Relaxed structures: Ge2Si

Hydrostatic pressure was applied to Ge2Si. The atoms and the lattice relaxed at each pressure.

Ge2Si (Imm2), relaxed in PBEsol (VASP):
{"group": "Imm2", "cell": {"a": 3.953, "b": 11.838, "c": 5.573}, "sites": [["Ge", "2a", 0, 0, 0.0001], ["Ge", "2b", 0, 0.5, 0.7575], ["Ge", "4d", 0, 0.1693, 0.746], ["Si", "4d", 0, 0.3329, 0.0002]]}

Ge2Si (Imm2), relaxed in r2SCAN (GPAW):
{"group": "Imm2", "cell": {"a": 3.963, "b": 11.873, "c": 5.592}, "sites": [["Ge", "2a", 0, 0, 0.7569], ["Ge", "2b", 0, 0.5, 0.0001], ["Ge", "4d", 0, 0.3309, 0.7464], ["Si", "4d", 0, 0.1671, 0.0002]]}

Ge2Si (Imm2), at 2 GPa, relaxed in PBEsol (VASP):
{"group": "Imm2", "cell": {"a": 3.921, "b": 11.742, "c": 5.527}, "sites": [["Ge", "2a", 0, 0, 0.2426], ["Ge", "2b", 0, 0.5, 0.0001], ["Ge", "4d", 0, 0.3307, 0.254], ["Si", "4d", 0, 0.1671, 0.9997]]}

Ge2Si (Imm2), at 2 GPa, relaxed in PBE (GPAW):
{"group": "Imm2", "cell": {"a": 3.973, "b": 11.9, "c": 5.603}, "sites": [["Ge", "2a", 0, 0, 0], ["Ge", "2b", 0, 0.5, 0.758], ["Ge", "4d", 0, 0.1695, 0.7458], ["Si", "4d", 0, 0.3328, 0.0003]]}

Ge2Si (Imm2), at 2 GPa, relaxed in LDA (CP2K):
{"group": "Imm2", "cell": {"a": 3.877, "b": 11.611, "c": 5.467}, "sites": [["Ge", "2a", 0, 0, 0.9999], ["Ge", "2b", 0, 0.5, 0.2438], ["Ge", "4d", 0, 0.1689, 0.2534], ["Si", "4d", 0, 0.333, 0.9998]]}

Ge2Si (Imm2), at 4 GPa, relaxed in PBEsol (VASP):
{"group": "Imm2", "cell": {"a": 3.892, "b": 11.656, "c": 5.487}, "sites": [["Ge", "2a", 0, 0, 0.7574], ["Ge", "2b", 0, 0.5, 0.9998], ["Ge", "4d", 0, 0.3307, 0.746], ["Si", "4d", 0, 0.1671, 0.0004]]}

Ge2Si (Imm2), at 4 GPa, relaxed in PBE (GPAW):
{"group": "Imm2", "cell": {"a": 3.941, "b": 11.805, "c": 5.558}, "sites": [["Ge", "2a", 0, 0, 0.7579], ["Ge", "2b", 0, 0.5, 0.9999], ["Ge", "4d", 0, 0.3305, 0.7458], ["Si", "4d", 0, 0.1672, 0.0003]]}

Ge2Si (Imm2), at 4 GPa, relaxed in LDA (CP2K):
{"group": "Imm2", "cell": {"a": 3.85, "b": 11.529, "c": 5.428}, "sites": [["Ge", "2a", 0, 0, 0.7562], ["Ge", "2b", 0, 0.5, 0], ["Ge", "4d", 0, 0.3311, 0.7466], ["Si", "4d", 0, 0.167, 0.0003]]}

Ge2Si (Imm2), at 8 GPa, relaxed in PBEsol (VASP):
{"group": "Imm2", "cell": {"a": 3.842, "b": 11.504, "c": 5.416}, "sites": [["Ge", "2a", 0, 0, 0.7573], ["Ge", "2b", 0, 0.5, 0.9997], ["Ge", "4d", 0, 0.3307, 0.746], ["Si", "4d", 0, 0.1671, 0.0005]]}

Ge2Si (Imm2), at 8 GPa, relaxed in PBE (GPAW):
{"group": "Imm2", "cell": {"a": 3.888, "b": 11.643, "c": 5.482}, "sites": [["Ge", "2a", 0, 0, 0.9997], ["Ge", "2b", 0, 0.5, 0.7579], ["Ge", "4d", 0, 0.1695, 0.7458], ["Si", "4d", 0, 0.3328, 0.0004]]}

Ge2Si (Imm2), at 8 GPa, relaxed in r2SCAN (GPAW):
{"group": "Imm2", "cell": {"a": 3.856, "b": 11.55, "c": 5.44}, "sites": [["Ge", "2a", 0, 0, 0.0002], ["Ge", "2b", 0, 0.5, 0.2432], ["Ge", "4d", 0, 0.1691, 0.2536], ["Si", "4d", 0, 0.3329, 0.9997]]}

Ge2Si (Imm2), at 8 GPa, relaxed in LDA (CP2K):
{"group": "Imm2", "cell": {"a": 3.802, "b": 11.386, "c": 5.361}, "sites": [["Ge", "2a", 0, 0, 0.0001], ["Ge", "2b", 0, 0.5, 0.244], ["Ge", "4d", 0, 0.1689, 0.2533], ["Si", "4d", 0, 0.333, 0.9997]]}
